Relaxed structures: Ce3GaN

In Ce3GaN, a fraction x of the N atoms was replaced by O. Every composition used one cell of 10 atoms with 2 of these sites, and the atoms and the lattice relaxed.

Ce6Ga2ON (Fm-3m), spin-polarized, relaxed in r2SCAN (doubtful):
{"group": "Fm-3m", "cell": {"a": 9.78}, "sites": [["Ce", "24e", 0, 0, 0.2483], ["Ga", "8c", 0.25, 0.25, 0.25], ["N", "4a", 0, 0, 0], ["O", "4b", 0, 0, 0.5]]}

Ce6Ga2ON (Fm-3m), spin-polarized, relaxed in HSE06 (doubtful):
{"group": "Fm-3m", "cell": {"a": 9.916}, "sites": [["Ce", "24e", 0, 0, 0.2476], ["Ga", "8c", 0.25, 0.25, 0.25], ["N", "4a", 0, 0, 0], ["O", "4b", 0, 0, 0.5]]}

Ce3GaO (Pm-3m), spin-polarized, relaxed in PBEsol:
{"group": "Pm-3m", "cell": {"a": 4.733}, "sites": [["Ce", "3c", 0, 0.5, 0.5], ["Ga", "1a", 0, 0, 0], ["O", "1b", 0.5, 0.5, 0.5]]}

Ce3GaO (Pm-3m), spin-polarized, relaxed in HSE06 (doubtful):
{"group": "Pm-3m", "cell": {"a": 4.931}, "sites": [["Ce", "3c", 0, 0.5, 0.5], ["Ga", "1a", 0, 0, 0], ["O", "1b", 0.5, 0.5, 0.5]]}
